Computed properties of YSc2GaO (P4/mmm)

This crystal was built from YSc2GaN (P4/mmm) by replacing N by O.

Structure relaxed by r2SCAN in our DFT code. Relaxed separately: PBEsol (our DFT code).

Computing times, on virtual CPUs of a shared AMD EPYC server
Method | k-points | One run
r2SCAN (our DFT code) | 8×8×8 | 29 s on 1 CPU
r2SCAN (VASP) | 8×8×8 | not given
PBEsol (our DFT code) | 8×8×8 | 18 s on 1 CPU
r2SCAN+rVV10 (VASP) | 8×8×8 | not given
HSE06 (our DFT code) | 7×7×7 | 53 s on 2 CPUs
One run is the wall time to compute the 5-atom cell from scratch, at fixed geometry with those k-points, plus any analysis of its bands, orbitals and charges, which differs between methods.

A machine-learned potential finds that this structure, once disturbed, distorts and gains at least 39 meV per atom. The plasma energy is the unscreened one, from the bands' slopes on the Fermi surface, which was sampled on a fine grid of its own, and not on the k-mesh. It is not the plasmon's energy, which is shifted by transitions between bands. Among metals that have been measured, Drude fits to optical data mostly come within 10% of such values for simple and noble metals. They are up to about 40% lower for transition metals and their compounds, and lower still for strongly correlated ones. The mean over directions is a root mean square. The product ρλ of resistivity and mean free path follows from the Fermi surface alone, which was sampled on a fine grid of its own, and not on the k-mesh. It assumes one mean free path λ for all electrons, and gives neither ρ nor λ by itself. The smaller it is, the less resistivity a thin film's or wire's surfaces add. As a guide to real films it is rough: among metals that have been measured, fits to resistivity against thickness match it for some, and are larger for most, at times tenfold. The mean over directions is a harmonic one.

The crystal is tetragonal (P4/mmm). Its primitive cell in JSON:
{"lattice_angstrom": [[4.3768, 0.0, 0.0], [0.0, 4.3768, 0.0], [0.0, 0.0, 4.6536]], "species": ["O", "Sc", "Sc", "Ga", "Y"], "fractional": [[0.0, 0.0, 0.5], [0.0, 0.5, 0.5], [0.5, 0.0, 0.5], [0.5, 0.5, 0.0], [0.0, 0.0, 0.0]]}

Method | Formation energy (eV/atom) | Volume per atom (Å³) | Drude plasma energy (mean over directions), in eV | Resistivity times mean free path, ρλ (mean over directions), in 10⁻¹⁶ Ω m²
r2SCAN | −1.601 | 17.83 | 3.82 | 13.2
PBEsol | −1.559 | 17.36 | 3.83 | 13.4

It has no band gap in r2SCAN, and the states at the Fermi level are mainly Sc d and Y d. It has none in HSE06 either.

At 0 K, PBEsol finds no imaginary vibration at the zone centre, though the machine-learned potential SevenNet-l3i5 finds it unstable, with imaginary vibration in a supercell of 40 atoms (down to 93i cm⁻¹).